Crystal record: TiTaNbCo (F-43m)

TiTaNbCo was derived from TiTaMoCo (F-43m) by replacing Mo by Nb.

We optimised the atoms and lattice with plane-wave r2SCAN in our DFT code, keeping the symmetry. We then ran RPA@r2SCAN (VASP) on the result. For comparison we relaxed it with the hybrid HSE06 (our DFT code) and PBEsol (our DFT code).

Computing times, on virtual CPUs of a shared AMD EPYC server
Method | k-points | One run
r2SCAN (our DFT code) | 11×11×11 | 36 s on 1 CPU
PBEsol (our DFT code) | 11×11×11 | 19 s on 1 CPU
r2SCAN+SOC (VASP) | 11×11×11 | not given
TM (VASP) | 11×11×11 | not given
rSCAN (VASP) | 11×11×11 | not given
HSE06 (our DFT code) | 9×9×9 | 58 s on 4 CPUs
RPA@r2SCAN (VASP) | n/a | not given
One run is the wall time to compute the 4-atom cell from scratch, at fixed geometry with those k-points, plus any analysis of its bands, orbitals and charges, which differs between methods. The RPA's time for a cell covers about twenty starts of its program, on the primitive cell and several k-meshes, which count as one run.

The properties listed below are for a state with no moment on Co. The RPA's numerical error is about 5 meV per atom in a crystal with a clear gap and 15 in one without, or at times three times that, so it doesn't resolve smaller differences. Its formation energies count from magnetic elements whose own energies can be 0.1 to 0.2 eV per atom off. HSE06 tends to make a metal's bands too wide and its moments too large, so a GGA is often nearer to measurement. The density of states is a broadened average over interpolated bands, and can be 20% or more from the value at the Fermi level itself. A review of the runs doubts the formation energy, density of states, bulk modulus, shear modulus and volume per atom from HSE06 (our DFT code), as a missing or small moment may come from starting with too little spin, or none.

The crystal is cubic (F-43m). Its primitive cell in POSCAR format:
TiTaNbCo
1.0
0 3.1263 3.1263
3.1263 0 3.1263
3.1263 3.1263 0
Ti Co Nb Ta
1 1 1 1
Direct
0 0 0
0.25 0.25 0.25
0.75 0.75 0.75
0.5 0.5 0.5

Property | Method and value
Formation energy (eV/atom) | r2SCAN gives −0.006, HSE06 gives 0.112, PBEsol gives −0.092, RPA@r2SCAN gives −0.038
Volume per atom (Å³) | r2SCAN gives 15.28, HSE06 gives 15.21, PBEsol gives 14.96
Bulk modulus (GPa) | r2SCAN gives 183, HSE06 gives 183, PBEsol gives 189
Density of states at E_F (states/eV per atom) | r2SCAN gives 1.02, HSE06 gives 0.81, PBEsol gives 0.97
Shear modulus (GPa) | r2SCAN gives 64, HSE06 gives 68, PBEsol gives 72
Debye temperature from elasticity (K) | r2SCAN gives 335, HSE06 gives 345, PBEsol gives 354

It has no band gap in r2SCAN, and the states at the Fermi level are mainly Nb d and Co d. It has none in HSE06 either.

At 0 K, PBEsol finds no imaginary vibration at the zone centre.